Zn4S2SeTe (P3m1)

The starting structure is that of ZnS (P6_3mc), with 1/4 of the S replaced by Te and 1/4 of the S replaced by Se in one ordered arrangement.

PBEsol: plane-wave DFT (VASP), gave the structure
HSE06: hybrid DFT (VASP), at the PBEsol geometry
MACE-MPA-0: machine-learned potential, relaxed for itself
SCAN: meta-GGA DFT (GPAW), at the PBEsol geometry

Computing times, on virtual CPUs of a shared server
Method | k-points | One run
PBEsol (VASP) | 7×7×2 | not given
SCAN (GPAW) | 7×7×2 | 6 min on 2 CPUs
HSE06 (VASP) | 4×4×1 | not given
MACE-MPA-0 | n/a | under 1 s on 1 CPU
One run is the wall time to compute the 8-atom cell from scratch, at fixed geometry with those k-points, plus any analysis of its bands, orbitals and charges, which differs between methods.

Spin-orbit coupling is left out of the properties listed below, though the crystal holds Te. The formation energy's elemental references include the S8 molecule.

The crystal is trigonal (P3m1). Its primitive cell in fractional coordinates:
a, b, c = 3.962, 3.962, 13 Å; α, β, γ = 90°, 90°, 120°
S 0.3333 0.6667 0.68
S 0.3333 0.6667 0.1964
Zn 0 0 0.7327
Zn 0.6667 0.3333 0.2485
Zn 0.3333 0.6667 0.5015
Zn 0.3333 0.6667 0.0194
Se 0.6667 0.3333 0.4371
Te 0 0 0.9345

Property | Method and value
Band gap (eV) | PBEsol gives 0.24, HSE06 gives 1.31, SCAN gives 0.69
Formation energy (eV/atom) | PBEsol gives −0.620, MACE-MPA-0 gives −0.665
Volume per atom (Å³) | PBEsol gives 22.09, MACE-MPA-0 gives 23.26
Bulk modulus (GPa) | MACE-MPA-0 gives 54
Harmonic-mean electron mass (m_e) | SCAN gives 0.161
Harmonic-mean hole mass (m_e) | SCAN gives 0.30
Highest TO phonon at Γ (cm⁻¹) | PBEsol gives 329, MACE-MPA-0 gives 303

The PBEsol gap is so narrow that the bands may be crossed or inverted. The force field Stillinger-Weber disagrees on the bulk modulus, giving 95 GPa.

At 0 K, PBEsol finds no imaginary vibration at the zone centre.